Relaxed structures: Ti5CN4

The amount of O in Ti5CN4 was varied, by putting it in place of one N atom (site 2 of 2) in cells of 30 and 10 atoms. In each cell the atoms and the lattice relaxed.

O substituting for N (site 2 of 2) in Ti5CN4 (R-3m), 8.33% O, relaxed in PBE (VASP):
30
Lattice="0.0013 -5.2335 0.0009 -4.5317 2.6179 0.0009 -1.5063 -0.8697 -12.3431" pbc="T T T"
N -4.527 -2.614 -11.115
N -1.507 -2.614 -11.116
O -3.018 0.002 -11.117
Ti -1.407 -4.302 -9.862
Ti -3.014 -1.856 -9.857
Ti -4.626 0.935 -9.857
N -3.017 -3.494 -8.682
N -4.524 -0.867 -8.685
N -1.513 -0.866 -8.683
Ti -4.53 -2.614 -7.361
Ti -1.508 -2.617 -7.362
Ti -3.015 0.004 -7.439
C -1.506 -4.359 -6.17
C -3.019 -1.744 -6.168
C -4.531 0.875 -6.168
Ti -3.012 -3.499 -4.938
Ti -4.529 -0.87 -4.94
Ti -1.515 -0.86 -4.939
N -4.534 -2.612 -3.662
N -1.508 -2.621 -3.663
N -3.014 0.004 -3.672
Ti -3.02 -1.738 -2.488
Ti -4.526 0.871 -2.488
Ti -1.514 -4.364 -2.406
N -3.009 -3.495 -1.219
N -4.54 -0.876 -1.217
N -1.51 -0.86 -1.22
Ti -4.442 -2.668 -0.038
Ti -1.511 -2.513 -0.039
Ti -3.11 -0.051 -0.03

O substituting for N (site 2 of 2) in Ti5CN4 (R-3m), 25% O, relaxed in PBE (VASP):
10
Lattice="-1.5115 2.6179 0 3.0229 0 0 0 1.7453 -12.3915" pbc="T T T"
O 1.511 2.618 -11.157
Ti 0 3.491 -9.804
N 0 1.745 -8.701
Ti 1.511 2.618 -7.427
C 1.511 0.873 -6.179
Ti 0 1.745 -4.971
N 1.511 2.618 -3.695
Ti 1.511 0.873 -2.455
N 0 1.745 -1.241
Ti 1.511 2.618 -0.132
